Relaxed structures: WCl4

One point defect at a time was put into WCl4: Cl vacancy (site 2 of 3); W vacancy; Cl interstitial. The perfect cell has 40 atoms. Its lattice was held, and the atoms relaxed.

A neutral Cl vacancy (site 2 of 3) in WCl4 (C2/m), 40-atom cell, spin-polarized, relaxed in r2SCAN+rVV10:
39
Lattice="-5.2852 6.4348 6.1534 5.2852 6.4348 -6.1534 -6.442 -6.4348 -6.0164" pbc="T T T"
Cl -2.455 -1.528 -10.313
Cl -2.455 1.528 -10.313
Cl 0.278 1.572 -8.067
Cl -2.112 3.308 -7.132
W -0.448 2.039 -5.992
W -0.475 4.6 -6.009
Cl -5.13 -3.224 -5.088
Cl -5.13 3.224 -5.088
Cl 0.882 6.435 -5.068
Cl -4.91 0 -4.851
Cl 1.146 3.221 -4.889
Cl -4.814 6.435 -4.949
Cl -2.089 -1.589 -4.524
Cl -2.089 1.589 -4.524
Cl -7.756 -1.537 -4.14
Cl -7.756 1.537 -4.14
Cl -1.819 4.767 -4.113
Cl -1.819 8.103 -4.113
Cl -5.008 4.863 -1.913
Cl -4.447 -1.68 -1.778
Cl -4.447 1.68 -1.778
Cl 1.343 4.907 -1.833
Cl 1.343 7.963 -1.833
Cl -1.603 0 -1.153
Cl -1.617 6.435 -1.144
Cl -7.397 3.126 -0.978
Cl -1.345 3.219 -0.963
Cl -1.345 9.651 -0.963
Cl -7.1 0 -0.805
W -0.002 1.312 -0.025
W -0.028 5.12 -0.006
W -0.028 7.75 -0.006
W -0.002 11.558 -0.025
W -5.76 1.835 0.145
W -5.733 4.396 0.162
Cl -4.504 6.435 1.002
Cl -4.139 3.214 1.265
Cl -3.977 4.897 4.261
Cl -3.977 7.973 4.261

A neutral Cl vacancy (site 2 of 3) in WCl4 (C2/m), 40-atom cell, spin-polarized, relaxed in rVV10:
39
Lattice="-5.2887 6.5242 6.1568 5.2887 6.5242 -6.1568 -6.4241 -6.5242 -6.0006" pbc="T T T"
Cl -2.452 -1.55 -10.279
Cl -2.452 1.55 -10.279
Cl 0.311 1.591 -8.074
Cl -2.127 3.338 -7.133
W -0.437 2.058 -5.976
W -0.474 4.659 -5.998
Cl -5.092 -3.269 -5.061
Cl -5.092 3.269 -5.061
Cl 0.901 6.524 -5.045
Cl 1.173 3.27 -4.865
Cl -4.779 6.524 -4.925
Cl -4.873 0 -4.829
Cl -2.077 -1.614 -4.459
Cl -2.077 1.614 -4.459
Cl -7.755 -1.56 -4.104
Cl -7.755 1.56 -4.104
Cl -1.84 4.836 -4.094
Cl -1.84 8.212 -4.094
Cl -4.978 4.933 -1.918
Cl 1.379 4.974 -1.862
Cl 1.379 8.075 -1.862
Cl -4.449 -1.699 -1.787
Cl -4.449 1.699 -1.787
Cl -1.617 0 -1.183
Cl -1.636 6.524 -1.165
Cl -7.416 3.186 -0.976
Cl -1.364 3.263 -0.992
Cl -1.364 9.786 -0.992
Cl -7.127 0 -0.811
W -0.002 1.338 -0.034
W -0.027 5.182 -0.016
W -0.027 7.866 -0.016
W -0.002 11.71 -0.034
W -5.763 1.865 0.159
W -5.726 4.466 0.18
Cl -4.471 6.524 1.03
Cl -4.116 3.255 1.292
Cl -3.948 4.963 4.235
Cl -3.948 8.086 4.235

A neutral W vacancy in WCl4 (C2/m), 40-atom cell, spin-polarized, relaxed in r2SCAN+rVV10:
39
Lattice="-5.2852 6.4348 6.1534 5.2852 6.4348 -6.1534 -6.442 -6.4348 -6.0164" pbc="T T T"
Cl -2.414 -1.57 -10.269
Cl -2.383 1.519 -10.249
Cl 0.662 1.778 -7.973
Cl -1.941 0 -6.966
Cl -2.012 3.285 -7.03
W -0.578 1.909 -6.085
Cl 0.768 6.501 -5.182
Cl -5.075 -3.247 -5.126
Cl -5.079 3.195 -5.105
Cl 0.855 3.285 -5.139
Cl -4.788 6.408 -4.957
Cl -4.847 -0.025 -4.939
Cl -1.819 1.778 -4.197
Cl -1.838 8.129 -4.181
Cl -7.662 -1.573 -4.114
Cl -7.701 1.524 -4.133
Cl -2.117 4.82 -3.776
Cl -4.325 -1.615 -2.24
Cl 1.22 4.862 -1.902
Cl 1.259 7.959 -1.884
Cl -4.604 1.694 -1.835
Cl -4.669 4.811 -1.829
Cl -1.654 -0.027 -1.06
Cl -1.595 6.41 -1.078
Cl -7.484 3.214 -0.99
Cl -1.367 3.187 -0.89
Cl -1.363 9.629 -0.911
Cl -7.21 0.066 -0.834
W 0 1.274 0
W 0 5.038 0
W 0 7.772 0
W 0 11.541 0
W -5.864 1.688 0.069
W -5.864 4.527 0.069
Cl -4.501 6.435 0.95
Cl -4.243 3.214 1.127
Cl -7.058 4.811 1.966
Cl -4.059 7.954 4.233
Cl -4.028 4.865 4.252

A neutral W vacancy in WCl4 (C2/m), 40-atom cell, spin-polarized, relaxed in rVV10:
39
Lattice="-5.2887 6.5242 6.1568 5.2887 6.5242 -6.1568 -6.4241 -6.5242 -6.0006" pbc="T T T"
Cl -2.411 -1.578 -10.236
Cl -2.382 1.555 -10.218
Cl 0.662 1.771 -8.006
Cl -1.97 -0.014 -6.961
Cl -2.025 3.332 -7.002
W -0.568 1.914 -6.079
Cl 0.89 3.332 -5.156
Cl 0.787 6.545 -5.164
Cl -5.038 -3.274 -5.086
Cl -5.045 3.252 -5.07
Cl -4.805 -0.008 -4.885
Cl -4.761 6.513 -4.929
Cl -1.797 1.771 -4.151
Cl -1.84 8.227 -4.156
Cl -7.681 -1.579 -4.076
Cl -7.719 1.558 -4.095
Cl -2.231 4.887 -3.805
Cl -4.193 -1.637 -2.196
Cl 1.257 4.945 -1.925
Cl 1.295 8.082 -1.906
Cl -4.584 1.703 -1.845
Cl -4.672 4.904 -1.841
Cl -1.663 -0.011 -1.072
Cl -1.619 6.517 -1.116
Cl -7.493 3.233 -0.983
Cl -1.386 3.25 -0.914
Cl -1.379 9.776 -0.93
Cl -7.211 0.021 -0.836
W 0 1.331 0
W 0 5.15 0
W 0 7.873 0
W 0 11.688 0
W -5.856 1.651 0.078
W -5.856 4.58 0.078
Cl -4.454 6.51 0.961
Cl -4.219 3.233 1.139
Cl -7.041 4.904 1.998
Cl -4.013 4.946 4.236
Cl -4.042 8.079 4.217

A neutral Cl interstitial in WCl4 (C2/m), 40-atom cell, spin-polarized, relaxed in r2SCAN+rVV10:
41
Lattice="-5.2852 6.4348 6.1534 5.2852 6.4348 -6.1534 -6.442 -6.4348 -6.0164" pbc="T T T"
Cl -2.567 -1.492 -10.34
Cl -2.671 1.666 -10.185
Cl -5.039 -1.465 -7.632
Cl -1.868 3.25 -7.409
Cl -1.728 0.07 -7.236
Cl -4.186 4.977 -6.663
W -0.444 1.921 -6.13
W -0.409 4.555 -6.105
W -6.414 5.115 -6.013
W -6.48 -1.266 -5.854
W -6.534 -5.004 -5.809
W -6.537 1.338 -5.79
Cl 0.795 6.493 -5.054
Cl -5.205 -3.162 -4.826
Cl 1.051 3.211 -4.836
Cl -5.375 3.164 -4.667
Cl -2.088 -1.661 -4.574
Cl -4.976 0.026 -4.595
Cl -5.177 6.554 -4.454
Cl -1.895 1.696 -4.372
Cl -1.951 8.14 -4.421
Cl -1.843 4.775 -4.343
Cl -7.915 -1.538 -4.087
Cl -8.002 1.457 -4.02
Cl -4.366 4.774 -1.819
Cl -4.21 -1.669 -1.69
Cl -4.284 1.73 -1.749
Cl -4.264 8.149 -1.729
Cl 1.331 8.108 -1.551
Cl -7.262 3.2 -1.305
Cl -6.892 0.01 -1.062
Cl -1.56 6.449 -1.083
Cl -1.312 3.289 -0.887
Cl -1.727 0.158 -0.824
Cl -1.436 9.588 -0.712
W -5.76 1.931 -0.004
W -5.796 4.558 -0.042
Cl -4.519 6.423 1.003
Cl -4.301 3.276 1.24
Cl -5.198 5.036 3.781
Cl -3.96 7.997 4.585

A neutral Cl interstitial in WCl4 (C2/m), 40-atom cell, spin-polarized, relaxed in rVV10:
41
Lattice="-5.2887 6.5242 6.1568 5.2887 6.5242 -6.1568 -6.4241 -6.5242 -6.0006" pbc="T T T"
Cl -2.574 -1.508 -10.287
Cl -2.662 1.691 -10.16
Cl -4.99 -1.475 -7.66
Cl -1.871 3.292 -7.407
Cl -1.748 0.072 -7.238
Cl -4.158 5.036 -6.643
W -0.437 1.933 -6.114
W -0.396 4.63 -6.087
W -6.411 5.212 -5.978
W -6.449 -1.301 -5.858
W -6.507 -5.082 -5.807
W -6.513 1.373 -5.78
Cl 0.821 6.584 -5.022
Cl -5.152 -3.205 -4.816
Cl 1.076 3.253 -4.804
Cl -4.931 0.022 -4.58
Cl -5.344 3.197 -4.621
Cl -2.093 -1.684 -4.536
Cl -5.129 6.658 -4.413
Cl -1.956 8.251 -4.375
Cl -1.908 1.719 -4.335
Cl -1.849 4.842 -4.304
Cl -7.902 -1.568 -4.068
Cl -8 1.46 -3.989
Cl -4.271 1.758 -1.757
Cl -4.346 4.84 -1.826
Cl -4.196 -1.694 -1.702
Cl -4.249 8.262 -1.736
Cl 1.355 8.228 -1.579
Cl -7.287 3.241 -1.301
Cl -6.904 0.012 -1.062
Cl -1.562 6.537 -1.117
Cl -1.754 0.171 -0.853
Cl -1.316 3.336 -0.929
Cl -1.457 9.716 -0.724
W -5.762 1.944 0.012
W -5.801 4.634 -0.033
Cl -4.496 6.512 1.028
Cl -4.284 3.322 1.262
Cl -5.203 5.105 3.767
Cl -3.932 8.112 4.544
